Relaxed structures: Y2Sc2CSb2

In Y2Sc2CSb2, every Sb atom was replaced by As or Sn. Each began in the structure of Y2Sc2CSb2, and the atoms and the lattice relaxed within its symmetry.

Y2Sc2CSb2 (I4/mmm), relaxed in rVV10 (VASP):
{"group": "I4/mmm", "cell": {"a": 4.519, "c": 15.795}, "sites": [["C", "2a", 0, 0, 0], ["Sb", "4e", 0, 0, 0.3612], ["Sc", "4c", 0, 0.5, 0], ["Y", "4e", 0, 0, 0.1601]]}

Y2Sc2CSb2 (I4/mmm), relaxed in LDA (CP2K):
{"group": "I4/mmm", "cell": {"a": 4.402, "c": 15.326}, "sites": [["C", "2a", 0, 0, 0], ["Sb", "4e", 0, 0, 0.3626], ["Sc", "4c", 0, 0.5, 0], ["Y", "4e", 0, 0, 0.1611]]}

Y2Sc2CAs2 (I4/mmm), relaxed in PBEsol (our DFT code):
{"group": "I4/mmm", "cell": {"a": 4.305, "c": 14.793}, "sites": [["As", "4e", 0, 0, 0.3659], ["C", "2a", 0, 0, 0], ["Sc", "4c", 0, 0.5, 0], ["Y", "4e", 0, 0, 0.1678]]}

Y2Sc2CAs2 (I4/mmm), relaxed in rVV10 (VASP):
{"group": "I4/mmm", "cell": {"a": 4.378, "c": 15.091}, "sites": [["As", "4e", 0, 0, 0.3648], ["C", "2a", 0, 0, 0], ["Sc", "4c", 0, 0.5, 0], ["Y", "4e", 0, 0, 0.1674]]}

Y2Sc2CAs2 (I4/mmm), relaxed in LDA (CP2K):
{"group": "I4/mmm", "cell": {"a": 4.264, "c": 14.657}, "sites": [["As", "4e", 0, 0, 0.366], ["C", "2a", 0, 0, 0], ["Sc", "4c", 0, 0.5, 0], ["Y", "4e", 0, 0, 0.1678]]}

Y2Sc2CSn2 (I4/mmm), relaxed in rVV10 (VASP):
{"group": "I4/mmm", "cell": {"a": 4.557, "c": 15.808}, "sites": [["C", "2a", 0, 0, 0], ["Sc", "4c", 0, 0.5, 0], ["Sn", "4e", 0, 0, 0.3632], ["Y", "4e", 0, 0, 0.1583]]}

Y2Sc2CSn2 (I4/mmm), relaxed in LDA (CP2K):
{"group": "I4/mmm", "cell": {"a": 4.437, "c": 15.366}, "sites": [["C", "2a", 0, 0, 0], ["Sc", "4c", 0, 0.5, 0], ["Sn", "4e", 0, 0, 0.3647], ["Y", "4e", 0, 0, 0.1599]]}

Y2Sc2CAs2 (I4/mmm), held on the lattice of Y2Sc2CSb2, relaxed in r2SCAN (our DFT code):
{"group": "I4/mmm", "cell": {"a": 4.493, "c": 15.677}, "sites": [["As", "4e", 0, 0, 0.3657], ["C", "2a", 0, 0, 0], ["Sc", "4c", 0, 0.5, 0], ["Y", "4e", 0, 0, 0.1631]]}

Y2Sc2CAs2 (I4/mmm), held on the lattice of Y2Sc2CSb2, relaxed in PBEsol (our DFT code):
{"group": "I4/mmm", "cell": {"a": 4.442, "c": 15.489}, "sites": [["As", "4e", 0, 0, 0.3663], ["C", "2a", 0, 0, 0], ["Sc", "4c", 0, 0.5, 0], ["Y", "4e", 0, 0, 0.1636]]}

Y2Sc2CAs2 (I4/mmm), held on the lattice of Y2Sc2CSb2, relaxed in rVV10 (VASP):
{"group": "I4/mmm", "cell": {"a": 4.519, "c": 15.795}, "sites": [["As", "4e", 0, 0, 0.3647], ["C", "2a", 0, 0, 0], ["Sc", "4c", 0, 0.5, 0], ["Y", "4e", 0, 0, 0.163]]}

Y2Sc2CAs2 (I4/mmm), held on the lattice of Y2Sc2CSb2, relaxed in LDA (CP2K):
{"group": "I4/mmm", "cell": {"a": 4.401, "c": 15.328}, "sites": [["As", "4e", 0, 0, 0.3665], ["C", "2a", 0, 0, 0], ["Sc", "4c", 0, 0.5, 0], ["Y", "4e", 0, 0, 0.1636]]}
